Relaxed structures: In7As2Sb5

In In7As2Sb5, one In atom in 14 (site 1 of 7) was replaced by Ga, Cd or Sn. All runs used one cell of 28 atoms, in which the atoms and the lattice relaxed.

In7As2Sb5 (P1), relaxed in r2SCAN:
28
Lattice="0.0011 -9.0914 -0.001 9.9065 -2.2741 -0.0022 5.7329 2.2732 10.3302" pbc="T T T"
In 9.908 -6.82 0.065
In 9.908 -2.274 0.065
As 5.239 -9.091 1.128
As 5.239 -4.546 1.129
In 3.802 -6.819 1.381
In 3.801 -2.274 1.382
Sb 8.794 -6.819 2.653
Sb 8.793 -2.273 2.654
In 7.153 -9.093 3
In 7.152 -4.547 3.001
Sb 2.697 -6.818 3.991
Sb 2.696 -2.272 3.991
In 10.993 -6.82 4.434
In 10.992 -2.274 4.435
As 6.201 -4.545 5.504
As 6.2 0 5.505
In 4.788 -6.819 5.889
In 4.788 -2.273 5.89
Sb 9.884 -6.819 7.024
Sb 9.883 -2.273 7.025
In 8.221 -4.547 7.231
In 8.221 -0.001 7.231
Sb 13.562 -9.092 8.496
Sb 13.562 -4.546 8.497
In 11.953 -6.82 8.98
In 11.952 -2.274 8.981
Sb 7.337 -4.544 9.925
Sb 7.336 0.001 9.926

In7As2Sb5 (P1), relaxed in PBEsol:
28
Lattice="0.0013 -9.0458 -0.0013 9.8495 -2.2629 -0.0017 5.7004 2.262 10.2766" pbc="T T T"
In 9.852 -6.786 0.067
In 9.852 -2.263 0.068
As 5.208 -9.045 1.124
As 5.208 -4.523 1.125
In 3.779 -6.785 1.37
In 3.778 -2.262 1.37
Sb 8.745 -6.785 2.643
Sb 8.744 -2.262 2.643
In 7.113 -9.047 2.985
In 7.112 -4.524 2.986
Sb 2.681 -6.784 3.966
Sb 2.68 -2.261 3.967
In 10.931 -6.786 4.415
In 10.93 -2.263 4.416
As 6.162 -4.522 5.475
As 6.161 0.001 5.475
In 4.759 -6.785 5.858
In 4.758 -2.262 5.859
Sb 9.829 -6.784 6.992
Sb 9.828 -2.261 6.993
In 8.175 -4.524 7.19
In 8.174 -0.001 7.19
Sb 13.486 -9.046 8.452
Sb 13.485 -4.524 8.452
In 11.887 -6.786 8.936
In 11.886 -2.263 8.936
Sb 7.295 -4.521 9.869
Sb 7.294 0.002 9.87

In7As2Sb5 (P1), relaxed in HSE03+SOC:
28
Lattice="-0.0017 -9.1118 -0.0042 9.9049 -2.2761 0.0038 5.7402 2.2838 10.3301" pbc="T T T"
In 9.91 -6.831 0.061
In 9.911 -2.275 0.063
As 5.233 -9.11 1.128
As 5.234 -4.554 1.13
In 3.799 -6.832 1.386
In 3.799 -2.276 1.389
Sb 8.791 -6.831 2.651
Sb 8.792 -2.275 2.653
In 7.157 -9.109 2.996
In 7.158 -4.553 2.998
Sb 2.691 -6.832 3.997
Sb 2.691 -2.276 3.999
In 10.99 -6.83 4.433
In 10.991 -2.274 4.435
As 6.205 -4.552 5.508
As 6.206 0.004 5.51
In 4.792 -6.83 5.887
In 4.793 -2.274 5.889
Sb 9.881 -6.83 7.025
Sb 9.882 -2.274 7.027
In 8.231 -4.552 7.236
In 8.232 0.004 7.238
Sb 13.56 -9.106 8.5
Sb 13.561 -4.55 8.502
In 11.959 -6.828 8.975
In 11.96 -2.272 8.977
Sb 7.339 -4.549 9.93
Sb 7.34 0.007 9.932

In7As2Sb5 (P1), relaxed in HSE06:
28
Lattice="0.0005 -9.0872 -0.0036 9.8598 -2.2724 -0.0011 5.7079 2.2756 10.2872" pbc="T T T"
In 9.87 -6.813 0.06
In 9.87 -2.269 0.062
As 5.21 -9.087 1.12
As 5.21 -4.544 1.122
In 3.778 -6.815 1.377
In 3.778 -2.272 1.379
Sb 8.749 -6.814 2.639
Sb 8.749 -2.271 2.641
In 7.13 -9.086 2.982
In 7.13 -4.543 2.984
Sb 2.676 -6.814 3.976
Sb 2.676 -2.27 3.978
In 10.943 -6.815 4.414
In 10.942 -2.271 4.416
As 6.171 -4.542 5.483
As 6.171 0.001 5.485
In 4.764 -6.814 5.865
In 4.763 -2.271 5.866
Sb 9.832 -6.814 6.993
Sb 9.832 -2.271 6.995
In 8.196 -4.543 7.203
In 8.196 0.001 7.205
Sb 13.494 -9.085 8.463
Sb 13.494 -4.542 8.465
In 11.906 -6.814 8.934
In 11.906 -2.27 8.935
Sb 7.297 -4.536 9.885
Sb 7.297 0.007 9.887

Ga substituting for In (site 1 of 7) in In7As2Sb5 (P1), 1 in 14, relaxed in r2SCAN:
28
Lattice="0.0013 -9.0487 -0.0005 9.8636 -2.2636 0.0018 5.7119 2.2619 10.2836" pbc="T T T"
In 9.865 -6.788 0.068
Ga 9.866 -2.265 0.057
As 5.216 -9.051 1.123
As 5.17 -4.521 1.106
In 3.752 -6.807 1.379
In 3.745 -2.243 1.366
Sb 8.805 -2.27 2.507
Sb 8.748 -6.781 2.645
In 7.115 -4.504 2.947
In 7.147 -9.073 2.962
Sb 2.69 -6.793 4.004
Sb 2.684 -2.255 3.984
In 10.945 -6.787 4.417
In 10.912 -2.266 4.404
As 6.211 -4.514 5.469
As 6.196 -0.009 5.462
In 4.803 -6.784 5.879
In 4.782 -2.266 5.865
Sb 9.869 -6.799 7.01
Sb 9.827 -2.251 7.013
In 8.193 -4.544 7.242
In 8.167 0.016 7.23
Sb 13.622 -9.053 8.538
Sb 13.505 -4.522 8.459
In 11.924 -2.24 8.94
In 11.942 -6.813 8.953
Sb 7.227 -4.617 9.913
Sb 7.222 0.094 9.905

Ga substituting for In (site 1 of 7) in In7As2Sb5 (P1), 1 in 14, relaxed in PBEsol:
28
Lattice="0.0018 -9.0047 -0.0009 9.809 -2.2531 0.002 5.6805 2.2511 10.2324" pbc="T T T"
In 9.811 -6.755 0.07
Ga 9.814 -2.254 0.06
As 5.186 -9.007 1.119
As 5.14 -4.499 1.101
In 3.73 -6.774 1.368
In 3.724 -2.232 1.355
Sb 8.757 -2.26 2.499
Sb 8.701 -6.748 2.635
In 7.109 -9.03 2.948
In 7.076 -4.482 2.932
Sb 2.674 -6.76 3.98
Sb 2.669 -2.243 3.961
In 10.886 -6.754 4.397
In 10.851 -2.256 4.387
As 6.175 -4.492 5.441
As 6.157 -0.009 5.434
In 4.775 -6.75 5.848
In 4.753 -2.256 5.837
Sb 9.817 -6.767 6.978
Sb 9.774 -2.239 6.983
In 8.15 -4.523 7.203
In 8.122 0.017 7.191
Sb 13.43 -4.501 8.417
Sb 13.549 -9.009 8.493
In 11.879 -6.782 8.909
In 11.861 -2.229 8.897
Sb 7.187 -4.592 9.859
Sb 7.183 0.092 9.852

Ga substituting for In (site 1 of 7) in In7As2Sb5 (P1), 1 in 14, relaxed in HSE03+SOC:
28
Lattice="-0.002 -9.0684 -0.005 9.8652 -2.2649 0.008 5.7218 2.2741 10.2894" pbc="T T T"
In 9.869 -6.796 0.065
Ga 9.87 -2.264 0.056
As 5.21 -9.07 1.122
As 5.172 -4.531 1.109
In 3.751 -6.818 1.384
In 3.748 -2.248 1.375
Sb 8.805 -2.27 2.516
Sb 8.751 -6.793 2.644
In 7.126 -4.511 2.949
In 7.151 -9.085 2.96
Sb 2.685 -6.804 4.008
Sb 2.681 -2.259 3.993
In 10.946 -6.795 4.419
In 10.919 -2.263 4.407
As 6.214 -4.521 5.475
As 6.203 -0.004 5.472
In 4.805 -6.794 5.878
In 4.788 -2.265 5.867
Sb 9.866 -6.807 7.014
Sb 9.833 -2.251 7.017
In 8.205 -4.544 7.247
In 8.184 0.021 7.239
Sb 13.616 -9.064 8.54
Sb 13.51 -4.525 8.469
In 11.935 -2.238 8.942
In 11.948 -6.815 8.951
Sb 7.236 -4.614 9.919
Sb 7.235 0.096 9.915

Ga substituting for In (site 1 of 7) in In7As2Sb5 (P1), 1 in 14, relaxed in HSE06:
28
Lattice="0.0026 -9.0426 -0.0038 9.8263 -2.2635 0.0041 5.6931 2.2633 10.2511" pbc="T T T"
In 9.832 -6.783 0.065
Ga 9.836 -2.266 0.056
As 5.193 -9.046 1.116
As 5.151 -4.52 1.102
In 3.736 -6.803 1.377
In 3.729 -2.244 1.367
Sb 8.767 -2.266 2.504
Sb 8.715 -6.777 2.634
In 7.129 -9.063 2.947
In 7.101 -4.503 2.937
Sb 2.674 -6.786 3.992
Sb 2.668 -2.254 3.975
In 10.906 -6.782 4.403
In 10.875 -2.264 4.39
As 6.173 -0.009 5.448
As 6.188 -4.512 5.454
In 4.764 -2.264 5.846
In 4.784 -6.78 5.858
Sb 9.828 -6.793 6.987
Sb 9.79 -2.249 6.99
In 8.175 -4.538 7.22
In 8.15 0.017 7.207
Sb 13.453 -4.518 8.434
Sb 13.565 -9.044 8.51
In 11.905 -6.803 8.916
In 11.889 -2.239 8.906
Sb 7.2 -4.607 9.882
Sb 7.198 0.091 9.874

Cd substituting for In (site 1 of 7) in In7As2Sb5 (P1), 1 in 14, relaxed in r2SCAN:
28
Lattice="0.0008 -8.9818 -0.0015 9.965 -2.2463 -0.0174 5.7512 2.2468 10.3267" pbc="T T T"
In 9.976 -6.738 0.039
Cd 9.931 -2.246 0.07
As 5.286 -8.981 1.119
As 5.305 -4.491 1.131
In 3.829 -6.726 1.351
In 3.828 -2.256 1.361
Sb 8.851 -6.739 2.627
Sb 8.853 -2.244 2.622
In 7.187 -9.002 3.011
In 7.199 -4.474 3.022
Sb 2.711 -6.743 3.961
Sb 2.712 -2.237 3.976
In 11.047 -6.739 4.409
In 11.019 -2.244 4.411
As 6.216 -4.501 5.507
As 6.224 0.012 5.51
In 4.758 -6.739 5.902
In 4.796 -2.243 5.885
Sb 9.929 -6.731 6.996
Sb 9.95 -2.251 7.011
In 8.233 -4.481 7.236
In 8.243 -0.012 7.243
Sb 13.656 -8.977 8.496
Sb 13.634 -4.493 8.481
In 11.999 -6.758 8.955
In 12.014 -2.223 8.968
Sb 7.379 -4.52 9.916
Sb 7.379 0.034 9.921

Cd substituting for In (site 1 of 7) in In7As2Sb5 (P1), 1 in 14, relaxed in PBEsol:
28
Lattice="0.0024 -8.9373 0.0055 9.9277 -2.237 -0.0201 5.7243 2.2266 10.2611" pbc="T T T"
In 9.944 -6.706 0.039
Cd 9.9 -2.241 0.068
As 5.265 -8.938 1.119
As 5.284 -4.471 1.126
In 3.816 -6.695 1.343
In 3.815 -2.247 1.348
Sb 8.818 -6.71 2.613
Sb 8.821 -2.237 2.597
In 7.161 -8.961 2.997
In 7.172 -4.457 3.007
Sb 2.698 -6.712 3.94
Sb 2.7 -2.229 3.948
In 11.006 -6.709 4.382
In 10.978 -2.239 4.379
As 6.186 -4.484 5.477
As 6.195 0.007 5.474
In 4.775 -2.236 5.85
In 4.74 -6.712 5.872
Sb 9.889 -6.701 6.957
Sb 9.909 -2.244 6.968
In 8.198 -4.462 7.195
In 8.21 -0.016 7.193
Sb 13.579 -4.481 8.428
Sb 13.608 -8.941 8.455
In 11.949 -6.735 8.903
In 11.967 -2.223 8.912
Sb 7.338 -4.517 9.861
Sb 7.341 0.032 9.859

Cd substituting for In (site 1 of 7) in In7As2Sb5 (P1), 1 in 14, relaxed in HSE06:
28
Lattice="0.0033 -9.0378 -0.0058 9.8942 -2.2631 0.0011 5.7297 2.2642 10.3276" pbc="T T T"
In 0.036 -4.52 0.047
Cd 9.878 -2.267 0.088
As 5.243 -9.037 1.122
As 5.264 -4.52 1.134
In 3.797 -6.768 1.356
In 3.795 -2.271 1.365
Sb 8.789 -6.781 2.629
Sb 8.785 -2.256 2.638
In 7.151 -9.053 3.011
In 7.163 -4.504 3.024
Sb 2.692 -6.782 3.969
Sb 2.693 -2.252 3.981
In 10.977 -6.782 4.418
In 10.953 -2.261 4.423
As 6.187 -4.526 5.513
As 6.191 0.012 5.515
In 4.744 -6.779 5.904
In 4.777 -2.255 5.888
Sb 9.869 -6.773 7.007
Sb 9.89 -2.263 7.022
In 8.201 -4.508 7.25
In 8.209 -0.011 7.255
Sb 13.571 -9.031 8.512
Sb 13.555 -4.521 8.501
In 11.936 -6.796 8.962
In 11.952 -2.239 8.976
Sb 7.335 -4.545 9.921
Sb 7.336 0.034 9.925

Sn substituting for In (site 1 of 7) in In7As2Sb5 (P1), 1 in 14, relaxed in r2SCAN:
28
Lattice="-0.0365 -9.1445 0.0096 9.9048 -2.2464 -0.0136 5.732 2.2982 10.3461" pbc="T T T"
Sn 9.91 -2.233 0.043
In 9.842 -6.815 0.066
As 5.2 -9.125 1.129
As 5.196 -4.555 1.126
In 3.789 -6.845 1.423
In 3.804 -2.251 1.407
Sb 8.768 -6.833 2.667
Sb 8.783 -2.271 2.669
In 7.117 -9.106 2.997
In 7.117 -4.559 2.987
Sb 2.662 -6.856 4.025
Sb 2.675 -2.284 4.008
In 10.977 -6.812 4.446
In 11.006 -2.237 4.456
As 6.187 -4.548 5.503
As 6.2 0.009 5.495
In 4.799 -6.834 5.889
In 4.789 -2.267 5.892
Sb 9.858 -6.838 7.04
Sb 9.856 -2.259 7.042
In 8.21 -4.552 7.225
In 8.22 0.039 7.218
Sb 13.5 -9.116 8.482
Sb 13.529 -4.532 8.482
In 11.927 -6.803 9.005
In 11.928 -2.261 9.006
Sb 7.325 -4.525 9.942
Sb 7.328 -0.014 9.935

Sn substituting for In (site 1 of 7) in In7As2Sb5 (P1), 1 in 14, relaxed in PBEsol:
28
Lattice="-0.0376 -9.0976 0.009 9.8479 -2.2335 -0.0102 5.7033 2.2879 10.2936" pbc="T T T"
Sn 9.854 -2.22 0.046
In 9.781 -6.777 0.073
As 5.171 -9.078 1.126
As 5.16 -4.531 1.122
In 3.765 -6.812 1.414
In 3.78 -2.235 1.395
Sb 8.72 -6.797 2.664
Sb 8.736 -2.259 2.663
In 7.078 -9.058 2.983
In 7.077 -4.534 2.969
Sb 2.644 -6.82 4.003
Sb 2.66 -2.271 3.984
In 10.917 -6.774 4.432
In 10.945 -2.225 4.443
As 6.152 -4.521 5.472
As 6.163 0.01 5.466
In 4.772 -6.795 5.856
In 4.761 -2.253 5.86
Sb 9.807 -6.803 7.012
Sb 9.801 -2.246 7.017
In 8.166 -4.53 7.187
In 8.174 0.042 7.18
Sb 13.424 -9.067 8.436
Sb 13.456 -4.506 8.439
In 11.866 -6.765 8.963
In 11.866 -2.248 8.965
Sb 7.286 -4.498 9.889
Sb 7.291 -0.016 9.881

Sn substituting for In (site 1 of 7) in In7As2Sb5 (P1), 1 in 14, relaxed in HSE06:
28
Lattice="-0.0054 -9.1098 0.0035 9.9213 -2.2717 0.005 5.7504 2.2769 10.3683" pbc="T T T"
In 9.872 -6.827 0.075
Sn 9.92 -2.265 0.055
As 5.241 -9.108 1.139
As 5.223 -4.555 1.135
In 3.809 -6.841 1.431
In 3.811 -2.265 1.418
Sb 8.811 -6.827 2.677
Sb 8.813 -2.278 2.68
In 7.16 -9.093 3.006
In 7.148 -4.565 2.997
Sb 2.695 -6.833 4.034
Sb 2.695 -2.28 4.021
In 11.01 -6.826 4.464
In 11.025 -2.272 4.476
As 6.229 -4.547 5.52
As 6.225 -0.008 5.518
In 4.829 -6.828 5.895
In 4.806 -2.28 5.903
Sb 9.907 -6.833 7.06
Sb 9.892 -2.272 7.068
In 8.243 0.013 7.246
In 8.246 -4.561 7.251
Sb 13.565 -9.11 8.513
Sb 13.579 -4.55 8.518
In 11.971 -6.813 9.028
In 11.963 -2.29 9.03
Sb 7.367 -4.528 9.971
Sb 7.36 -0.023 9.964
